Relaxed structures: Hf3S4Se2

In Hf3S4Se2, a fraction x of the Hf atoms was replaced by Zr. Every composition used one cell of 9 atoms with 3 of these sites, and the atoms and the lattice relaxed.

Hf3S4Se2 (P31m), relaxed in LDA (GPAW):
{"group": "P31m", "cell": {"a": 6.222, "c": 5.807}, "sites": [["Hf", "3c", 0, 0.6697, 0.9915], ["S", "1a", 0, 0, 0.2403], ["S", "3c", 0, 0.3356, 0.7482], ["Se", "2b", "1/3", "2/3", 0.2703]]}

Hf3S4Se2 (P31m), relaxed in vdW-DF3-opt1 (Quantum ESPRESSO):
{"group": "P31m", "cell": {"a": 6.307, "c": 5.924}, "sites": [["Hf", "3c", 0, 0.6697, 0.992], ["S", "1a", 0, 0, 0.2368], ["S", "3c", 0, 0.3354, 0.7524], ["Se", "2b", "1/3", "2/3", 0.265]]}

Hf3S4Se2 (P31m), relaxed in rev-vdW-DF2 (CP2K):
{"group": "P31m", "cell": {"a": 6.339, "c": 5.98}, "sites": [["Hf", "3c", 0, 0.6697, 0.9914], ["S", "1a", 0, 0, 0.2331], ["S", "3c", 0, 0.3353, 0.7545], ["Se", "2b", "1/3", "2/3", 0.2646]]}

Hf2ZrS4Se2 (Cm), relaxed in HSE06+D3 (VASP):
{"group": "Cm", "cell": {"a": 6.353, "b": 11.0, "c": 6.14, "beta": 90.03}, "sites": [["Hf", "4b", 0.1649, 0.165, 0.9927], ["S", "2a", 0.0023, 0, 0.2246], ["S", "2a", 0.3319, 0, 0.7634], ["S", "4b", 0.334, 0.3303, 0.7638], ["Se", "4b", 0.4993, 0.1675, 0.2543], ["Zr", "2a", 0.1693, 0.5, 0.9905]]}

Hf2ZrS4Se2 (Cm), relaxed in rVV10 (our DFT code):
{"group": "Cm", "cell": {"a": 6.443, "b": 11.157, "c": 5.987, "beta": 90.04}, "sites": [["Hf", "4b", 0.3353, 0.3351, 0.0083], ["S", "2a", 0.1676, 0.5, 0.2465], ["S", "2a", 0.4978, 0.5, 0.766], ["S", "4b", 0.1662, 0.1695, 0.2459], ["Se", "4b", 0.0003, 0.3327, 0.7343], ["Zr", "2a", 0.3307, 0, 0.0106]]}

Hf2ZrS4Se2 (Cm), relaxed in LDA (GPAW):
{"group": "Cm", "cell": {"a": 6.239, "b": 10.806, "c": 5.791, "beta": 90.02}, "sites": [["Hf", "4b", 0.1649, 0.1651, 0.9922], ["S", "2a", 0.0018, 0, 0.2414], ["S", "2a", 0.3325, 0, 0.747], ["S", "4b", 0.3337, 0.3305, 0.7474], ["Se", "4b", 0.4995, 0.1673, 0.2714], ["Zr", "2a", 0.1694, 0.5, 0.9896]]}

Hf2ZrS4Se2 (Cm), relaxed in vdW-DF3-opt1 (Quantum ESPRESSO):
{"group": "Cm", "cell": {"a": 6.327, "b": 10.956, "c": 5.914, "beta": 90.03}, "sites": [["Hf", "4b", 0.1648, 0.165, 0.9924], ["S", "2a", 0.0025, 0, 0.2378], ["S", "2a", 0.332, 0, 0.7512], ["S", "4b", 0.334, 0.3306, 0.7517], ["Se", "4b", 0.4995, 0.1675, 0.2659], ["Zr", "2a", 0.169, 0.5, 0.9909]]}

Hf2ZrS4Se2 (Cm), relaxed in rev-vdW-DF2 (CP2K):
{"group": "Cm", "cell": {"a": 6.365, "b": 11.02, "c": 5.972, "beta": 90.07}, "sites": [["Hf", "4b", 0.1647, 0.165, 0.992], ["S", "2a", 0.0032, 0, 0.2345], ["S", "2a", 0.3308, 0, 0.753], ["S", "4b", 0.3344, 0.3301, 0.7537], ["Se", "4b", 0.4995, 0.1676, 0.2658], ["Zr", "2a", 0.1689, 0.5, 0.9895]]}

HfZr2S4Se2 (Cm), relaxed in HSE06+D3 (VASP):
{"group": "Cm", "cell": {"a": 6.376, "b": 11.046, "c": 6.133, "beta": 90.02}, "sites": [["Hf", "2a", 0.1702, 0.5, 0.0069], ["S", "2a", 0.3394, 0, 0.2366], ["S", "2a", 0.4976, 0.5, 0.7748], ["S", "4b", 0.3303, 0.3339, 0.237], ["Se", "4b", 0.0008, 0.3342, 0.7451], ["Zr", "4b", 0.1653, 0.1652, 0.0088]]}

HfZr2S4Se2 (Cm), relaxed in rVV10 (our DFT code):
{"group": "Cm", "cell": {"a": 6.46, "b": 11.191, "c": 5.98, "beta": 90.04}, "sites": [["Hf", "2a", 0.1706, 0.5, 0.0079], ["S", "2a", 0.339, 0, 0.2463], ["S", "2a", 0.4978, 0.5, 0.7652], ["S", "4b", 0.3305, 0.3337, 0.2468], ["Se", "4b", 0.0004, 0.334, 0.7335], ["Zr", "4b", 0.1654, 0.1651, 0.0099]]}

HfZr2S4Se2 (Cm), relaxed in r2SCAN+D3(BJ) (our DFT code):
{"group": "Cm", "cell": {"a": 6.399, "b": 11.087, "c": 5.988, "beta": 90.03}, "sites": [["Hf", "2a", 0.1703, 0.5, 0.0071], ["S", "2a", 0.3392, 0, 0.2426], ["S", "2a", 0.4976, 0.5, 0.7683], ["S", "4b", 0.3304, 0.334, 0.243], ["Se", "4b", 0.0007, 0.3342, 0.7389], ["Zr", "4b", 0.1654, 0.1652, 0.0091]]}

HfZr2S4Se2 (Cm), relaxed in LDA (GPAW):
{"group": "Cm", "cell": {"a": 6.255, "b": 10.835, "c": 5.775, "beta": 90.02}, "sites": [["Hf", "2a", 0.3298, 0, 0.9927], ["S", "2a", 0.0019, 0, 0.2424], ["S", "2a", 0.1611, 0.5, 0.7466], ["S", "4b", 0.1695, 0.1664, 0.7462], ["Se", "4b", 0.4994, 0.166, 0.2726], ["Zr", "4b", 0.3347, 0.3349, 0.9904]]}

HfZr2S4Se2 (Cm), relaxed in vdW-DF3-opt1 (Quantum ESPRESSO):
{"group": "Cm", "cell": {"a": 6.344, "b": 10.991, "c": 5.904, "beta": 90.03}, "sites": [["Hf", "2a", 0.1704, 0.5, 0.0074], ["S", "2a", 0.3388, 0, 0.249], ["S", "2a", 0.4974, 0.5, 0.7611], ["S", "4b", 0.3306, 0.3339, 0.2495], ["Se", "4b", 0.0005, 0.3341, 0.7331], ["Zr", "4b", 0.1655, 0.1652, 0.0086]]}

Zr3S4Se2 (P31m), relaxed in HSE06+D3 (VASP):
{"group": "P31m", "cell": {"a": 6.401, "c": 6.126}, "sites": [["S", "1a", 0, 0, 0.2259], ["S", "3c", 0, 0.3358, 0.7625], ["Se", "2b", "1/3", "2/3", 0.2557], ["Zr", "3c", 0, 0.6698, 0.9917]]}

Zr3S4Se2 (P31m), relaxed in rVV10 (our DFT code):
{"group": "P31m", "cell": {"a": 6.48, "c": 5.972}, "sites": [["S", "1a", 0, 0, 0.2355], ["S", "3c", 0, 0.3359, 0.7527], ["Se", "2b", "1/3", "2/3", 0.2672], ["Zr", "3c", 0, 0.67, 0.9906]]}

Zr3S4Se2 (P31m), relaxed in r2SCAN+D3(BJ) (our DFT code):
{"group": "P31m", "cell": {"a": 6.423, "c": 5.976}, "sites": [["S", "1a", 0, 0, 0.2326], ["S", "3c", 0, 0.3357, 0.7563], ["Se", "2b", "1/3", "2/3", 0.262], ["Zr", "3c", 0, 0.6698, 0.9915]]}

Zr3S4Se2 (P31m), relaxed in LDA (GPAW):
{"group": "P31m", "cell": {"a": 6.272, "c": 5.76}, "sites": [["S", "1a", 0, 0, 0.2435], ["S", "3c", 0, 0.3359, 0.7453], ["Se", "2b", "1/3", "2/3", 0.2737], ["Zr", "3c", 0, 0.6699, 0.991]]}

Zr3S4Se2 (P31m), relaxed in vdW-DF3-opt1 (Quantum ESPRESSO):
{"group": "P31m", "cell": {"a": 6.364, "c": 5.895}, "sites": [["S", "1a", 0, 0, 0.2399], ["S", "3c", 0, 0.3356, 0.7498], ["Se", "2b", "1/3", "2/3", 0.2678], ["Zr", "3c", 0, 0.6697, 0.9917]]}

Zr3S4Se2 (P31m), relaxed in rev-vdW-DF2 (CP2K):
{"group": "P31m", "cell": {"a": 6.412, "c": 5.957}, "sites": [["S", "1a", 0, 0, 0.2372], ["S", "3c", 0, 0.3356, 0.7512], ["Se", "2b", "1/3", "2/3", 0.2682], ["Zr", "3c", 0, 0.6697, 0.9909]]}
